Relaxed structures: Al4PAs3

One point defect at a time was put into Al4PAs3: Al vacancy (site 3 of 4); As interstitial. The perfect cell has 32 atoms. Its lattice was held, and the atoms relaxed.

Al4PAs3 (Pm), relaxed in r2SCAN (VASP):
{"group": "Pm", "cell": {"a": 6.524, "b": 3.969, "c": 6.873, "beta": 90.0}, "sites": [["Al", "1a", 0.003, 0, 0.3402], ["Al", "1a", 0.4894, 0, 0.6668], ["Al", "1b", 0.0027, 0.5, 0.8265], ["Al", "1b", 0.5017, 0.5, 0.1665], ["As", "1a", 0.6261, 0, 0.3359], ["As", "1b", 0.1253, 0.5, 0.1658], ["As", "1b", 0.6244, 0.5, 0.8308], ["P", "1a", 0.1234, 0, 0.6675]]}

Al4PAs3 (Pm), relaxed in PBEsol (GPAW):
{"group": "Pm", "cell": {"a": 6.528, "b": 3.974, "c": 6.881, "beta": 90.0}, "sites": [["Al", "1a", 0.5112, 0, 0.6669], ["Al", "1a", 0.9966, 0, 0.3405], ["Al", "1b", 0.4979, 0.5, 0.1665], ["Al", "1b", 0.9971, 0.5, 0.8262], ["As", "1a", 0.3738, 0, 0.3361], ["As", "1b", 0.3756, 0.5, 0.8305], ["As", "1b", 0.8748, 0.5, 0.1656], ["P", "1a", 0.877, 0, 0.6677]]}

A neutral Al vacancy (site 3 of 4) in Al4PAs3 (Pm), 32-atom cell, spin-polarized, relaxed in r2SCAN (VASP):
31
Lattice="-6.5244 0 6.8728 6.5244 0 6.8727 6.5244 7.9371 0" pbc="T T T"
As 2.461 1.986 1.154
P -0.816 0 2.203
Al 3.339 3.965 2.292
Al -0.004 3.939 4.527
Al 6.521 3.998 4.527
As -4.09 0 4.563
As 2.358 0 4.584
As 2.455 3.981 4.57
As -0.781 1.94 5.726
Al -3.234 1.965 5.722
Al 3.212 1.977 5.736
As 5.689 1.996 5.731
Al 3.29 5.972 5.722
As 5.743 5.998 5.726
Al 9.737 5.96 5.736
As 2.461 5.951 8.027
Al -0.018 1.963 8.068
As 2.449 1.986 8.054
Al 6.518 1.996 8.069
Al -0.006 5.942 8.069
Al 6.506 5.974 8.068
As 8.973 5.951 8.054
Al -3.237 0 9.189
P -0.832 0 9.179
Al 3.345 0 9.168
P -0.8 3.961 9.154
Al 3.338 3.972 9.165
P 5.725 3.976 9.154
Al -0.026 0 11.413
As 2.455 3.956 11.442
As 5.689 5.941 12.604

A neutral Al vacancy (site 3 of 4) in Al4PAs3 (Pm), 32-atom cell, spin-polarized, relaxed in PBEsol (GPAW) (doubtful):
31
Lattice="-6.5276 0 6.8813 6.5278 0 6.8815 6.5277 7.9487 0.0001" pbc="T T T"
As 2.457 1.98 1.15
Al 3.342 3.967 2.288
P -0.748 0 2.386
Al -0.02 3.913 4.542
Al 6.508 4.036 4.542
As -4.091 0 4.558
As 2.186 0 4.592
As 2.459 3.991 4.584
As -0.707 1.794 5.651
Al 3.198 1.942 5.733
Al -3.176 1.957 5.73
As 5.677 2.003 5.745
Al 3.351 5.991 5.73
Al 9.726 6.007 5.733
As 5.821 6.155 5.651
Al -0.04 1.965 8.044
As 2.457 5.968 8.031
Al 6.487 5.983 8.044
Al 6.494 1.944 8.104
As 2.443 1.977 8.071
Al -0.034 6.005 8.104
As 8.971 5.972 8.071
Al -3.254 0 9.243
P -0.846 0 9.184
Al 3.417 0 9.172
P -0.795 3.973 9.153
Al 3.342 3.981 9.17
P 5.732 3.976 9.153
Al -0.027 0 11.419
As 2.459 3.958 11.466
As 5.677 5.946 12.627

A neutral Al vacancy (site 3 of 4) in Al4PAs3 (Pm), 32-atom cell, spin-polarized, relaxed in HSE06 (VASP):
31
Lattice="-6.5192 0 6.8743 6.5192 0 6.8742 6.5192 7.9371 0" pbc="T T T"
As 2.464 1.987 1.154
P -0.813 0 2.193
Al 3.338 3.965 2.294
Al -0.003 3.943 4.527
Al 6.517 3.994 4.527
As -4.088 0 4.565
As 2.33 0 4.588
As 2.457 3.982 4.572
As -0.771 1.935 5.726
Al -3.23 1.963 5.723
Al 3.205 1.974 5.737
As 5.681 1.997 5.732
Al 3.289 5.974 5.723
As 5.748 6.002 5.726
Al 9.724 5.963 5.737
As 2.464 5.95 8.028
Al -0.018 1.96 8.074
As 2.449 1.986 8.056
Al 6.516 2.003 8.064
Al -0.003 5.934 8.064
Al 6.501 5.977 8.074
As 8.968 5.951 8.056
Al -3.24 0 9.197
P -0.836 0 9.185
Al 3.337 0 9.172
P -0.796 3.96 9.156
Al 3.338 3.972 9.168
P 5.723 3.977 9.155
Al -0.03 0 11.419
As 2.457 3.955 11.446
As 5.681 5.94 12.606

A neutral As interstitial in Al4PAs3 (Pm), 32-atom cell, spin-polarized, relaxed in r2SCAN (VASP):
33
Lattice="-6.5244 0 6.8728 6.5244 0 6.8727 6.5244 7.9371 0" pbc="T T T"
As 2.45 2.037 1.273
P 5.782 7.861 2.22
Al 3.372 4.012 2.363
Al 0.139 4.184 4.403
Al 6.55 7.896 4.457
As -1.128 2.179 4.558
Al 6.53 3.956 4.629
As 2.426 7.912 4.632
As 2.458 0.039 4.655
As 2.542 4.022 4.658
Al -3.351 1.96 5.79
Al 3.259 2.009 5.829
As 5.72 1.983 5.827
Al 3.332 6.011 5.832
As 5.771 5.963 5.751
Al 9.784 5.977 5.817
As -1.151 1.055 6.673
Al 6.516 2.018 8.146
Al 0.073 5.886 8.101
As 2.524 5.989 8.127
As 9.024 6.01 8.121
Al 6.569 6.082 8.071
As 2.545 2.032 8.166
Al 0.126 1.971 8.468
P 5.789 4.111 9.071
Al 3.41 0.027 9.262
Al -3.147 0.052 9.255
P -0.768 3.994 9.274
Al 3.42 4.028 9.274
P 5.761 7.893 9.428
As 2.447 4.008 11.524
Al 6.518 7.878 11.627
As 5.711 5.877 12.714

A neutral As interstitial in Al4PAs3 (Pm), 32-atom cell, spin-polarized, relaxed in PBEsol (GPAW) (doubtful):
33
Lattice="-6.5276 0 6.8813 6.5278 0 6.8815 6.5277 7.9487 0.0001" pbc="T T T"
As 2.441 2.05 1.305
P 5.794 7.876 2.229
Al 3.372 4.033 2.376
Al 0.144 4.156 4.413
As -1.207 2.174 4.483
Al 6.577 7.923 4.472
Al 6.535 3.934 4.615
As 2.415 7.93 4.646
As 2.482 0.046 4.661
As 2.556 4.035 4.679
As 5.788 5.97 5.739
Al -3.383 1.966 5.834
Al 3.277 2.016 5.843
As 5.737 1.973 5.845
Al 9.783 5.991 5.842
Al 3.341 6.039 5.854
As -1.18 0.984 6.636
Al 0.08 5.892 8.113
Al 6.576 6.113 8.069
As 2.55 2.045 8.177
Al 6.51 2.028 8.18
As 2.533 5.994 8.152
As 9.033 6.041 8.153
Al 0.118 1.972 8.423
P 5.803 4.134 9.079
Al -3.141 0.057 9.257
Al 3.425 0.054 9.295
P -0.771 3.99 9.268
Al 3.439 4.029 9.304
P 5.764 7.92 9.42
As 2.451 4.017 11.55
Al 6.507 7.871 11.638
As 5.709 5.86 12.735
